Relaxed structures: In7N2P3As2

The amount of Sn in In7N2P3As2 was varied, by putting it in place of one As atom (site 1 of 2) in cells of 42 and 28 atoms. In each cell the atoms and the lattice relaxed.

In7N2P3As2 (Cm), relaxed in r2SCAN:
{"group": "Cm", "cell": {"a": 13.331, "b": 4.039, "c": 11.998, "beta": 94.91}, "sites": [["As", "2a", 0.03, 0.5, 0.9202], ["As", "2a", 0.3999, 0, 0.2908], ["In", "2a", 0.0913, 0.5, 0.254], ["In", "2a", 0.1499, 0, 0.5683], ["In", "2a", 0.223, 0.5, 0.883], ["In", "2a", 0.2626, 0, 0.1185], ["In", "2a", 0.3687, 0.5, 0.4187], ["In", "2a", 0.4314, 0, 0.7232], ["In", "2a", 0.4759, 0.5, 0.0387], ["N", "2a", 0.1083, 0, 0.1699], ["N", "2a", 0.3082, 0.5, 0.0463], ["P", "2a", 0.1845, 0.5, 0.4504], ["P", "2a", 0.2486, 0, 0.7607], ["P", "2a", 0.4678, 0.5, 0.6072]]}

In7N2P3As2 (Cm), relaxed in r2SCAN+D3(BJ)-ATM:
{"group": "Cm", "cell": {"a": 13.286, "b": 4.027, "c": 11.945, "beta": 94.85}, "sites": [["As", "2a", 0.0297, 0.5, 0.9206], ["As", "2a", 0.4001, 0, 0.2903], ["In", "2a", 0.0916, 0.5, 0.254], ["In", "2a", 0.15, 0, 0.5682], ["In", "2a", 0.2227, 0.5, 0.8829], ["In", "2a", 0.2625, 0, 0.1182], ["In", "2a", 0.3691, 0.5, 0.4185], ["In", "2a", 0.4315, 0, 0.7233], ["In", "2a", 0.4756, 0.5, 0.0393], ["N", "2a", 0.1083, 0, 0.1701], ["N", "2a", 0.3079, 0.5, 0.0464], ["P", "2a", 0.1847, 0.5, 0.4503], ["P", "2a", 0.2485, 0, 0.7606], ["P", "2a", 0.4679, 0.5, 0.6072]]}

In7N2P3As2 (Cm), relaxed in HSE06:
{"group": "Cm", "cell": {"a": 13.305, "b": 4.037, "c": 11.96, "beta": 94.88}, "sites": [["As", "2a", 0.0297, 0.5, 0.9204], ["As", "2a", 0.3999, 0, 0.2911], ["In", "2a", 0.0912, 0.5, 0.2539], ["In", "2a", 0.1498, 0, 0.5681], ["In", "2a", 0.2231, 0.5, 0.883], ["In", "2a", 0.2627, 0, 0.1187], ["In", "2a", 0.3687, 0.5, 0.4187], ["In", "2a", 0.4312, 0, 0.7229], ["In", "2a", 0.476, 0.5, 0.0384], ["N", "2a", 0.1086, 0, 0.17], ["N", "2a", 0.3081, 0.5, 0.0462], ["P", "2a", 0.1844, 0.5, 0.4504], ["P", "2a", 0.2485, 0, 0.7608], ["P", "2a", 0.4678, 0.5, 0.6074]]}

In7N2P3As2 (Cm), relaxed in B3LYP:
{"group": "Cm", "cell": {"a": 13.459, "b": 4.105, "c": 12.117, "beta": 94.89}, "sites": [["As", "2a", 0.03, 0.5, 0.9187], ["As", "2a", 0.399, 0, 0.2941], ["In", "2a", 0.0896, 0.5, 0.2551], ["In", "2a", 0.1492, 0, 0.5684], ["In", "2a", 0.2237, 0.5, 0.8825], ["In", "2a", 0.2641, 0, 0.1203], ["In", "2a", 0.3677, 0.5, 0.4194], ["In", "2a", 0.4308, 0, 0.7216], ["In", "2a", 0.4781, 0.5, 0.0344], ["N", "2a", 0.1089, 0, 0.17], ["N", "2a", 0.3093, 0.5, 0.0452], ["P", "2a", 0.1836, 0.5, 0.4515], ["P", "2a", 0.2488, 0, 0.7611], ["P", "2a", 0.4673, 0.5, 0.6077]]}

Sn substituting for As (site 1 of 2) in In7N2P3As2 (Cm), 16.7% Sn, relaxed in r2SCAN:
42
Lattice="-6.7056 -6.0034 -0.0274 6.7056 -6.0034 0.0274 -1.1699 0 12.1119" pbc="T T T"
N -2.61 -8.027 0.478
In -0.354 -7.993 0.459
In 6.322 -6.003 0.472
N -2.61 -3.979 0.478
In -0.354 -4.014 0.459
N 4.085 -6.003 0.56
In -3.394 -6.003 1.35
In 3.406 -8.031 1.415
In 3.406 -3.976 1.415
N 1.304 -8.038 2.032
N -5.511 -6.003 2.006
N 1.304 -3.968 2.032
In 1.005 -6.003 3.04
In 0.935 -10.005 3.069
In 0.935 -2.002 3.069
As -1.685 -9.976 3.529
Sn -1.688 -6.003 3.475
As -1.685 -2.031 3.529
In 4.464 -6.003 5.134
In -2.317 -8.053 5.221
In -2.317 -3.954 5.221
P -4.812 -8.021 5.447
P 1.973 -6.003 5.445
P -4.812 -3.986 5.447
In 1.323 -7.975 6.896
In -5.365 -6.003 6.881
In 1.323 -4.032 6.896
P -1.137 -8.017 7.421
P 5.577 -6.003 7.394
P -1.137 -3.989 7.421
In -1.765 -10.029 8.804
In -1.781 -6.003 8.798
In -1.765 -1.978 8.804
P 2.449 -7.985 9.195
P -4.264 -6.003 9.188
P 2.449 -4.022 9.195
In -4.741 -8.026 10.644
In -4.741 -3.98 10.644
In 1.961 -6.003 10.707
As -0.653 -10.006 11.15
As -0.65 -6.003 11.14
As -0.653 -2.001 11.15

Sn substituting for As (site 1 of 2) in In7N2P3As2 (Cm), 16.7% Sn, relaxed in PBEsol:
42
Lattice="-6.6898 -5.9442 -0.0127 6.6899 -5.9441 0.0127 -1.1937 0 12.119" pbc="T T T"
N -2.606 -7.944 0.484
In -0.368 -7.909 0.488
In 6.292 -5.944 0.477
In -0.368 -3.979 0.488
N -2.606 -3.944 0.484
N 4.073 -5.944 0.554
In -3.406 -5.944 1.345
In 3.386 -7.952 1.409
In 3.386 -3.936 1.409
N 1.291 -7.958 2.03
N -5.511 -5.944 2.019
N 1.291 -3.93 2.03
In 1 -5.944 3.047
In 0.922 -9.907 3.077
In 0.922 -1.981 3.077
As -1.693 -9.865 3.53
Sn -1.691 -5.944 3.458
As -1.693 -2.024 3.53
In 4.444 -5.944 5.124
In -2.326 -7.959 5.234
In -2.326 -3.929 5.234
P 1.96 -5.944 5.439
P -4.812 -7.941 5.458
P -4.812 -3.948 5.458
In 1.306 -7.894 6.895
In -5.37 -5.944 6.897
In 1.306 -3.994 6.895
P -1.144 -7.937 7.424
P 5.551 -5.944 7.378
P -1.144 -3.951 7.424
In -1.777 -9.931 8.809
In -1.796 -5.944 8.805
In -1.777 -1.958 8.809
P 2.429 -7.904 9.184
P -4.272 -5.944 9.192
P 2.429 -3.984 9.184
In -4.742 -7.948 10.654
In 1.946 -5.944 10.706
In -4.742 -3.94 10.654
As -0.66 -5.944 11.139
As -0.663 -9.904 11.151
As -0.663 -1.984 11.151

Sn substituting for As (site 1 of 2) in In7N2P3As2 (Cm), 16.7% Sn, relaxed in r2SCAN+D3(BJ)-ATM:
42
Lattice="-6.6838 -5.9807 -0.0287 6.6838 -5.9807 0.0287 -1.1635 0 12.0675" pbc="T T T"
N -2.605 -7.996 0.476
In -0.358 -7.961 0.466
In 6.297 -5.981 0.476
N -2.605 -3.966 0.476
In -0.358 -4.001 0.466
N 4.069 -5.981 0.56
In -3.385 -5.981 1.34
In 3.395 -8 1.409
In 3.395 -3.961 1.409
N 1.3 -8.007 2.027
N -5.494 -5.981 2
N 1.3 -3.954 2.027
In 1.007 -5.981 3.031
In 0.937 -9.968 3.059
In 0.937 -1.994 3.059
As -1.676 -9.936 3.511
Sn -1.68 -5.981 3.456
As -1.676 -2.025 3.511
In 4.457 -5.981 5.113
In -2.306 -8.021 5.199
In -2.306 -3.941 5.199
P -4.793 -7.99 5.425
P 1.973 -5.981 5.423
P -4.793 -3.971 5.425
In 1.321 -7.943 6.87
In -5.345 -5.981 6.854
In 1.321 -4.018 6.87
P -1.131 -7.987 7.394
P 5.561 -5.981 7.367
P -1.131 -3.975 7.394
In -1.756 -9.991 8.773
In -1.773 -5.981 8.768
In -1.756 -1.97 8.773
P 2.443 -7.954 9.16
P -4.25 -5.981 9.153
P 2.443 -4.007 9.16
In -4.728 -7.997 10.602
In -4.728 -3.965 10.602
In 1.954 -5.981 10.667
As -0.651 -9.966 11.113
As -0.647 -5.981 11.102
As -0.651 -1.995 11.113

Sn substituting for As (site 1 of 2) in In7N2P3As2 (Cm), 16.7% Sn, relaxed in HSE06:
42
Lattice="-6.7015 -5.9852 -0.019 6.7015 -5.9852 0.019 -1.1842 0 12.1171" pbc="T T T"
N -2.609 -8.003 0.478
In -0.353 -7.969 0.46
In 6.319 -5.985 0.464
N -2.609 -3.968 0.478
In -0.353 -4.002 0.46
N 4.086 -5.985 0.555
In -3.399 -5.985 1.348
In 3.404 -8.009 1.413
In 3.404 -3.961 1.413
N 1.307 -8.015 2.027
N -5.509 -5.985 2.013
N 1.307 -3.955 2.027
In 1.005 -5.985 3.035
In 0.929 -9.973 3.067
In 0.929 -1.997 3.067
As -1.687 -9.927 3.534
Sn -1.685 -5.985 3.464
As -1.687 -2.043 3.534
In 4.455 -5.985 5.125
In -2.334 -8.017 5.241
In -2.334 -3.953 5.241
P 1.967 -5.985 5.442
P -4.823 -7.992 5.456
P -4.823 -3.979 5.456
In 1.314 -7.95 6.894
In -5.38 -5.985 6.896
In 1.314 -4.021 6.894
P -1.142 -7.99 7.43
P 5.559 -5.985 7.388
P -1.142 -3.981 7.43
In -1.778 -9.998 8.806
In -1.792 -5.985 8.808
In -1.778 -1.973 8.806
P 2.437 -7.961 9.194
P -4.271 -5.985 9.196
P 2.437 -4.01 9.194
In -4.75 -8.002 10.653
In 1.954 -5.985 10.711
In -4.75 -3.968 10.653
As -0.659 -5.985 11.147
As -0.666 -9.975 11.152
As -0.666 -1.995 11.152

Sn substituting for As (site 1 of 2) in In7N2P3As2 (Cm), 25% Sn, spin-polarized, relaxed in r2SCAN:
28
Lattice="-6.7269 1.987 -0.0103 0.0037 7.9606 0.0038 1.205 3.9753 -12.2017" pbc="T T T"
In 0.817 3.974 -11.726
In 0.836 7.95 -11.685
N -1.414 7.991 -11.701
N -1.411 11.9 -11.731
In -2.176 5.94 -10.835
In -2.109 9.961 -10.796
N -4.281 5.925 -10.2
N -4.214 9.976 -10.164
In -4.527 7.952 -9.139
In -4.585 11.933 -9.11
Sn -0.493 5.984 -8.687
As -0.494 9.938 -8.639
In -1.131 3.926 -6.97
In -1.099 8.011 -6.927
P -3.632 3.949 -6.709
P -3.596 7.986 -6.704
In -4.21 5.972 -5.303
In -4.224 9.944 -5.231
P 0.052 3.954 -4.752
P 0.049 7.986 -4.699
In -0.603 5.955 -3.361
In -0.592 2.005 -3.295
P -3.094 5.964 -2.995
P -3.085 1.995 -2.932
In -3.553 4.006 -1.458
In -3.574 7.933 -1.477
As -6.177 3.985 -0.972
As -6.202 7.943 -1.014

Sn substituting for As (site 1 of 2) in In7N2P3As2 (Cm), 25% Sn, spin-polarized, relaxed in PBEsol:
28
Lattice="-6.7114 1.9702 -0.0048 0.0032 7.8916 0.005 1.2114 3.9389 -12.1855" pbc="T T T"
In 0.81 3.941 -11.694
N -1.406 7.915 -11.681
N -1.404 11.799 -11.711
In 0.831 7.874 -11.644
In -2.176 5.889 -10.829
In -2.105 9.872 -10.78
N -4.27 5.874 -10.182
N -4.2 9.885 -10.142
In -4.507 7.879 -9.116
In -4.569 11.828 -9.087
Sn -0.486 5.935 -8.692
As -0.487 9.846 -8.636
In -1.12 3.892 -6.96
In -1.091 7.937 -6.909
P -3.614 3.914 -6.702
P -3.58 7.918 -6.696
In -4.196 5.92 -5.293
In -4.209 9.858 -5.219
P 0.06 3.92 -4.75
P 0.058 7.917 -4.69
In -0.586 1.99 -3.285
In -0.596 5.902 -3.348
P -3.082 5.914 -2.998
P -3.073 1.978 -2.934
In -3.536 3.973 -1.455
In -3.564 7.864 -1.473
As -6.151 3.953 -0.966
As -6.182 7.872 -1.001

Sn substituting for As (site 1 of 2) in In7N2P3As2 (Cm), 25% Sn, spin-polarized, relaxed in r2SCAN+D3(BJ)-ATM:
28
Lattice="-6.7066 1.9794 -0.0127 0.0038 7.9306 0.004 1.1969 3.96 -12.1564" pbc="T T T"
In 0.805 3.96 -11.676
N -1.417 7.959 -11.659
N -1.415 11.856 -11.688
In 0.824 7.917 -11.631
In -2.175 5.918 -10.798
In -2.107 9.923 -10.758
N -4.272 5.903 -10.164
N -4.205 9.937 -10.126
In -4.513 7.92 -9.104
In -4.571 11.888 -9.076
Sn -0.491 5.961 -8.661
As -0.493 9.9 -8.614
In -1.127 3.912 -6.95
In -1.091 7.979 -6.904
P -3.621 3.933 -6.687
P -3.581 7.957 -6.682
In -4.199 5.95 -5.288
In -4.212 9.906 -5.213
P 0.05 3.939 -4.737
P 0.048 7.956 -4.681
In -0.59 1.999 -3.281
In -0.602 5.932 -3.345
P -3.088 5.942 -2.988
P -3.078 1.987 -2.924
In -3.546 3.992 -1.455
In -3.57 7.903 -1.474
As -6.159 3.97 -0.968
As -6.188 7.912 -1.007
